Relaxed structures from a DFT study of Al on Si's site in HfSiO4 (I41/amd)

They can include metastable forms and reference structures, such as a clean host or a free molecule. Learned potentials proposed many of the starting structures, and made any amorphous part.

A periodic cell (AlHf16O64Si15, net moment 1 μB), relaxed in HSE06:
96
Lattice="6.5812 -6.5812 5.9708 6.5812 6.5812 5.9708 -6.5812 -6.5812 5.9708" pbc="T T T"
O -1.212 -1.639 2.649
O 1.213 -1.638 2.649
Si 0 -1.642 3.721
Hf 3.298 1.647 3.762
O 3.292 -2.856 4.149
O 3.296 -0.433 4.149
O 0.001 -2.853 4.8
O 0 -0.434 4.805
Hf 0 -4.935 5.222
Si 3.291 -1.644 5.223
O -4.5 -4.935 5.64
O -2.08 -4.934 5.646
O 2.081 -4.935 5.646
O 4.501 -4.934 5.639
O 4.512 1.647 5.65
O 2.087 1.647 5.684
O 2.079 -1.643 6.296
O 4.502 -1.639 6.297
Si -3.292 -4.935 6.724
Si 3.293 -4.935 6.724
Hf 0 -1.645 6.713
Hf 6.582 -1.639 6.683
Si 3.305 1.647 6.735
Hf 6.582 4.932 6.683
O 6.581 -6.189 7.036
O 6.582 -3.681 7.036
O 0.001 -6.144 7.124
O 0.001 -3.725 7.124
O 6.582 0.437 7.136
O 6.582 2.857 7.136
O -3.295 -6.147 7.797
O 3.297 -6.147 7.797
O -3.296 -3.722 7.797
O 3.296 -3.722 7.797
O 3.312 0.432 7.806
O 3.312 2.861 7.806
Hf -3.292 -8.223 8.207
Hf 3.293 -8.223 8.208
Si 0.001 -4.934 8.204
Al 6.58 -4.935 8.207
Hf 3.294 -1.646 8.209
Si 6.582 1.647 8.212
O -1.214 -8.204 8.61
O 1.215 -8.204 8.61
O -1.214 -1.666 8.61
O 1.215 -1.666 8.61
O 5.369 -1.65 8.62
O 7.795 -1.65 8.62
O -1.209 -4.934 9.28
O 1.21 -4.934 9.28
O 5.372 1.647 9.292
O 7.791 1.647 9.293
O 5.328 -4.934 9.38
O 7.835 -4.935 9.379
Si 0.001 -8.211 9.681
Hf 3.285 -4.935 9.733
Si 0 -1.659 9.681
Si 6.582 -1.646 9.692
Hf 3.292 1.646 9.704
Hf 9.872 1.646 9.703
O 3.291 -9.437 10.12
O 3.287 -7.014 10.119
O 3.287 -2.855 10.119
O 9.877 -2.855 10.119
O 3.29 -0.432 10.12
O 9.873 -0.432 10.12
O 0 -9.43 10.732
O 0 -0.44 10.732
O 0 -7.004 10.766
O 0 -2.866 10.766
O 6.582 -2.854 10.776
O 6.582 -0.434 10.771
Hf 0.001 -11.516 11.178
Si 3.292 -8.225 11.193
Hf 0.001 -4.935 11.194
Hf 6.581 -4.934 11.21
Si 3.291 -1.644 11.193
Si 9.872 -1.644 11.194
O 2.07 -4.935 11.621
O 4.496 -4.935 11.656
O 2.08 -8.221 12.267
O 4.503 -8.224 12.266
O 2.08 -1.648 12.267
O 4.504 -1.645 12.266
O 8.66 -1.645 12.267
O 11.083 -1.649 12.268
Si 3.276 -4.935 12.707
Hf 6.582 -1.643 12.683
O 6.582 -6.152 13.109
O 6.582 -3.718 13.109
O 3.27 -6.149 13.777
O 3.27 -3.72 13.777
Hf 3.289 -8.227 14.179
Si 6.582 -4.935 14.179
O 5.365 -4.935 15.248
O 7.799 -4.934 15.249

A periodic cell (AlHf16O64Si15, charge +1), relaxed in DD-RSH-CAM:
96
Lattice="6.5812 -6.5812 5.9708 6.5812 6.5812 5.9708 -6.5812 -6.5812 5.9708" pbc="T T T"
O -1.234 -1.755 2.704
O 1.172 -1.605 2.651
Si -0.014 -1.642 3.758
Hf 3.344 1.645 3.79
O 3.275 -2.846 4.12
O 3.284 -0.438 4.169
O 0.028 -2.852 4.826
O 0.006 -0.439 4.842
Hf 0.012 -4.924 5.222
Si 3.282 -1.655 5.224
O -2.112 -4.937 5.645
O 2.085 -4.909 5.621
O 4.498 -4.931 5.603
O -4.566 -5.014 5.72
O 4.552 1.65 5.674
O 2.152 1.629 5.752
O 2.091 -1.662 6.327
O 4.5 -1.654 6.278
Si 3.296 -4.951 6.688
Si -3.307 -4.946 6.734
Hf 0.004 -1.646 6.747
Hf 6.584 -1.593 6.656
Si 3.376 1.632 6.779
Hf 6.534 4.864 6.783
O 6.662 -3.621 6.921
O -0.005 -6.117 7.112
O 0.001 -3.71 7.144
O 6.603 0.46 7.128
O 6.597 2.852 7.142
O 6.074 -6.09 7.612
O 3.182 -6.17 7.743
O -3.302 -6.139 7.821
O 3.332 -3.766 7.797
O -3.323 -3.728 7.795
O 3.362 0.424 7.84
O 3.345 2.838 7.841
Hf -3.303 -8.224 8.197
Hf 3.271 -8.248 8.211
Si -0.004 -4.923 8.198
Al 6.873 -4.647 8.208
Hf 3.295 -1.658 8.22
Si 6.596 1.64 8.22
O -1.221 -8.157 8.577
O 1.194 -8.173 8.575
O 5.38 -1.658 8.597
O 7.791 -1.68 8.624
O -1.195 -1.582 8.667
O 1.204 -1.596 8.683
O 5.429 -5.444 8.807
O -1.183 -4.915 9.291
O 1.208 -4.921 9.275
O 5.4 1.639 9.304
O 7.809 1.645 9.274
O 7.897 -4.853 9.497
Si -0.012 -8.143 9.637
Hf 3.221 -4.987 9.638
Si 6.573 -1.662 9.684
Hf 3.317 1.626 9.732
Hf 9.871 1.65 9.666
Si -0.002 -1.571 9.767
O 3.291 -7.044 10.094
O 3.285 -2.88 10.106
O 9.921 -2.847 10.123
O 3.282 -0.459 10.13
O 9.859 -0.431 10.116
O 3.241 -9.458 10.151
O -0.015 -9.366 10.664
O 0.005 -6.967 10.742
O 6.507 -2.918 10.703
O -0.01 -2.813 10.81
O 6.583 -0.466 10.772
O -0.02 -0.385 10.905
Hf -0.025 -11.374 11.099
Si 3.294 -8.234 11.198
Hf 0.029 -4.91 11.195
Si 3.264 -1.673 11.193
Si 9.867 -1.643 11.191
Hf 6.724 -4.963 11.288
O 4.553 -4.957 11.485
O 2.124 -4.947 11.578
O 8.643 -1.695 12.238
O 2.089 -8.18 12.265
O 4.507 -8.241 12.271
O 2.058 -1.652 12.28
O 4.477 -1.654 12.258
O 11.056 -1.645 12.295
Si 3.366 -4.94 12.622
Hf 6.562 -1.621 12.657
O 6.625 -6.126 13.128
O 6.615 -3.715 13.096
O 3.356 -6.132 13.721
O 3.342 -3.733 13.704
Hf 3.299 -8.219 14.177
Si 6.611 -4.908 14.18
O 5.392 -4.894 15.231
O 7.804 -4.905 15.263

A periodic cell (AlHf16O64Si15, net moment 1 μB), relaxed in DD-RSH-CAM:
96
Lattice="6.5812 -6.5812 5.9708 6.5812 6.5812 5.9708 -6.5812 -6.5812 5.9708" pbc="T T T"
O -1.204 -1.63 2.658
O 1.212 -1.62 2.653
Si 0.006 -1.632 3.722
Hf 3.418 1.647 3.759
O 3.291 -2.836 4.15
O 3.29 -0.424 4.151
O -0.002 -2.833 4.804
O 0.042 -0.411 4.786
Hf -0.007 -4.935 5.215
Si 3.29 -1.635 5.224
O -4.485 -4.935 5.635
O 4.478 -4.935 5.632
O 2.087 1.646 5.636
O -2.081 -4.935 5.655
O 2.076 -4.935 5.65
O 4.507 1.647 5.651
O 2.086 -1.642 6.295
O 4.494 -1.624 6.293
Si -3.294 -4.935 6.722
Si 3.287 -4.935 6.72
Hf 0.009 -1.652 6.713
Hf 6.582 -1.663 6.682
Si 3.28 1.647 6.719
Hf 6.582 4.957 6.682
O 6.555 -6.194 7.02
O 6.555 -3.675 7.02
O 0.011 -6.137 7.126
O 0.012 -3.732 7.126
O 6.586 0.443 7.141
O 6.587 2.851 7.141
O -3.29 -6.133 7.808
O 3.311 -6.139 7.793
O -3.291 -3.737 7.808
O 3.311 -3.73 7.793
O 3.29 0.442 7.792
O 3.29 2.852 7.792
Al 6.411 -4.935 8.141
Hf -3.293 -8.226 8.206
Hf 3.301 -8.224 8.206
Si 0.038 -4.934 8.2
Hf 3.301 -1.645 8.206
Si 6.577 1.647 8.213
O -1.205 -8.194 8.61
O 1.209 -8.202 8.605
O -1.205 -1.676 8.61
O 1.209 -1.667 8.605
O 5.377 -1.658 8.629
O 7.793 -1.668 8.624
O -1.167 -4.934 9.28
O 1.226 -4.934 9.281
O 7.828 -4.935 9.285
O 5.372 1.647 9.29
O 7.776 1.647 9.3
O 5.326 -4.934 9.44
Si 0.004 -8.204 9.679
Hf 3.3 -4.935 9.738
Si 0.004 -1.665 9.679
Si 6.587 -1.656 9.693
Hf 3.288 1.647 9.703
Hf 9.866 1.647 9.724
O 3.296 -9.43 10.116
O 3.285 -7.02 10.124
O 9.871 -2.864 10.122
O 3.285 -2.849 10.124
O 9.872 -0.452 10.12
O 3.296 -0.44 10.116
O 0.005 -9.419 10.722
O 0.005 -0.45 10.722
O 0.006 -7.005 10.763
O 0.006 -2.864 10.763
O 6.624 -2.876 10.757
O 6.579 -0.455 10.775
Hf 0.001 -11.516 11.194
Si 3.296 -8.227 11.192
Hf 0.027 -4.935 11.217
Si 9.872 -1.653 11.195
Si 3.296 -1.642 11.192
Hf 6.516 -4.935 11.262
O 2.079 -4.935 11.632
O 4.477 -4.935 11.695
O 2.097 -8.226 12.269
O 4.505 -8.216 12.262
O 4.505 -1.653 12.262
O 11.075 -1.664 12.264
O 2.097 -1.643 12.269
O 8.667 -1.645 12.266
Si 3.257 -4.935 12.731
Hf 6.59 -1.636 12.684
O 6.568 -6.143 13.119
O 6.568 -3.726 13.119
O 3.258 -6.143 13.792
O 3.258 -3.726 13.792
Hf 3.289 -8.225 14.176
Si 6.573 -4.935 14.194
O 7.788 -4.934 15.25
O 5.363 -4.934 15.254

A periodic cell (AlHf16O64Si15, charge -1), relaxed in DD-RSH-CAM:
96
Lattice="6.5812 -6.5812 5.9708 6.5812 6.5812 5.9708 -6.5812 -6.5812 5.9708" pbc="T T T"
O -1.207 -1.636 2.659
O 1.208 -1.636 2.66
Si 0 -1.646 3.728
Hf 3.258 1.645 3.76
O 3.289 -2.85 4.152
O 3.297 -0.444 4.152
O 0.001 -2.857 4.798
O 0 -0.458 4.821
Hf 0 -4.937 5.225
Si 3.291 -1.646 5.225
O -4.479 -4.937 5.629
O 4.479 -4.936 5.629
O -2.079 -4.936 5.651
O 2.08 -4.937 5.651
O 2.093 1.645 5.695
O 4.503 1.645 5.655
O 2.087 -1.647 6.298
O 4.492 -1.64 6.298
Si -3.291 -4.936 6.722
Si 3.291 -4.936 6.721
Hf 6.582 -1.679 6.689
Hf 0 -1.644 6.709
Si 3.307 1.645 6.74
Hf 6.582 4.968 6.69
O 6.581 -6.187 7.024
O 6.582 -3.686 7.025
O 0.001 -6.139 7.131
O 0.001 -3.733 7.131
O 6.582 0.437 7.138
O 6.582 2.853 7.138
O -3.3 -6.144 7.79
O 3.301 -6.144 7.79
O -3.301 -3.729 7.79
O 3.3 -3.729 7.79
O 3.31 0.436 7.809
O 3.31 2.854 7.809
Hf -3.297 -8.22 8.21
Hf 3.298 -8.22 8.211
Si 0 -4.936 8.214
Al 6.582 -4.937 8.21
Hf 3.298 -1.653 8.21
Si 6.582 1.645 8.206
O -1.209 -8.208 8.611
O 1.209 -8.208 8.611
O -1.208 -1.665 8.611
O 1.209 -1.665 8.611
O 5.374 -1.656 8.63
O 7.789 -1.655 8.63
O -1.207 -4.936 9.282
O 1.208 -4.936 9.282
O 5.379 1.645 9.289
O 7.785 1.645 9.289
O 5.331 -4.936 9.396
O 7.832 -4.937 9.396
Si 0 -8.21 9.68
Hf 3.324 -4.937 9.731
Si 0 -1.662 9.681
Si 6.582 -1.646 9.699
Hf 3.29 1.645 9.711
Hf 9.873 1.645 9.71
O 3.292 -9.431 10.122
O 3.285 -7.025 10.123
O 3.285 -2.848 10.123
O 9.878 -2.847 10.123
O 3.292 -0.441 10.122
O 9.871 -0.441 10.122
O 0 -9.424 10.724
O 0 -0.448 10.725
O 0 -7.015 10.764
O 0 -2.857 10.765
O 6.582 -2.834 10.791
O 6.581 -0.435 10.769
Hf 0.001 -11.517 11.215
Si 3.292 -8.227 11.195
Hf 0 -4.937 11.196
Hf 6.581 -4.937 11.176
Si 3.291 -1.645 11.195
Si 9.872 -1.645 11.196
O 2.079 -4.936 11.626
O 4.489 -4.937 11.666
O 2.089 -8.221 12.268
O 4.495 -8.229 12.269
O 2.089 -1.651 12.268
O 11.074 -1.652 12.268
O 4.495 -1.644 12.268
O 8.668 -1.644 12.269
Si 3.274 -4.937 12.711
Hf 6.581 -1.647 12.68
O 6.582 -6.15 13.116
O 6.582 -3.723 13.116
O 3.271 -6.145 13.78
O 3.271 -3.728 13.78
Hf 3.284 -8.234 14.18
Si 6.582 -4.936 14.181
O 5.368 -4.936 15.246
O 7.795 -4.936 15.246

A periodic cell (AlHf16O64Si15, net moment 1 μB), relaxed in DD-RSH-CAM:
96
Lattice="6.5812 -6.5812 5.9708 6.5812 6.5812 5.9708 -6.5812 -6.5812 5.9708" pbc="T T T"
O -1.205 -1.628 2.654
O 1.206 -1.629 2.655
Si 0.001 -1.652 3.726
Hf 3.271 1.646 3.763
O 3.292 -2.85 4.151
O 3.312 -0.442 4.154
O 0.001 -2.862 4.796
O 0.001 -0.459 4.815
Hf 0.001 -4.943 5.232
Si 3.3 -1.647 5.223
O -2.101 -4.94 5.642
O 2.103 -4.94 5.642
O -4.525 -4.891 5.662
O 4.527 -4.891 5.662
O 2.098 1.647 5.695
O 4.511 1.651 5.654
O 2.098 -1.645 6.298
O 4.512 -1.648 6.295
Si -3.303 -4.931 6.724
Si 3.305 -4.931 6.724
Hf 0 -1.655 6.691
Hf 6.582 -1.517 6.689
Si 3.312 1.648 6.739
Hf 6.582 4.946 6.682
O 6.582 -6.196 6.977
O 0.001 -6.146 7.128
O 0.001 -3.743 7.119
O 6.582 -3.689 7.134
O 6.582 0.478 7.136
O 6.582 2.869 7.136
O -3.305 -6.142 7.788
O 3.306 -6.142 7.788
O -3.311 -3.726 7.794
O 3.313 -3.726 7.794
O 3.323 0.439 7.808
O 3.313 2.853 7.813
Hf -3.292 -8.217 8.211
Hf 3.294 -8.217 8.211
Si 0.001 -4.941 8.205
Hf 3.292 -1.651 8.211
Si 6.582 1.683 8.218
Al 6.582 -5.111 8.278
O -1.205 -8.228 8.626
O 1.206 -8.228 8.626
O -1.208 -1.679 8.595
O 1.21 -1.679 8.595
O 5.383 -1.645 8.61
O 7.781 -1.645 8.61
O -1.204 -4.932 9.277
O 1.206 -4.932 9.277
O 5.379 1.656 9.291
O 7.785 1.656 9.291
O 5.322 -4.963 9.399
O 7.843 -4.963 9.399
Si 0.001 -8.238 9.699
Hf 3.312 -4.935 9.735
Si 0.001 -1.681 9.656
Si 6.582 -1.649 9.696
Hf 3.3 1.655 9.706
Hf 9.864 1.655 9.705
O 3.291 -9.432 10.121
O 3.271 -7.024 10.125
O 3.293 -2.84 10.119
O 9.872 -2.84 10.119
O 3.28 -0.431 10.126
O 9.884 -0.431 10.126
O 0.001 -0.461 10.692
O 0.001 -9.431 10.781
O 0.001 -7.011 10.768
O 0.001 -2.859 10.756
O 6.582 -2.84 10.783
O 6.582 -0.436 10.763
Hf 0.001 -11.585 11.129
Si 3.283 -8.228 11.194
Hf 0.001 -4.908 11.169
Hf 6.582 -4.935 11.193
Si 3.293 -1.64 11.196
Si 9.871 -1.64 11.196
O 2.072 -4.931 11.625
O 4.485 -4.934 11.666
O 2.071 -8.229 12.265
O 4.484 -8.226 12.268
O 2.086 -1.652 12.263
O 11.078 -1.652 12.264
O 4.496 -1.64 12.272
O 8.668 -1.64 12.272
Si 3.271 -4.933 12.709
Hf 6.582 -1.649 12.685
O 6.582 -6.159 13.103
O 6.582 -3.729 13.107
O 3.259 -6.143 13.779
O 3.27 -3.728 13.784
Hf 3.29 -8.232 14.181
Si 6.582 -4.945 14.16
O 5.375 -4.952 15.238
O 7.789 -4.952 15.238
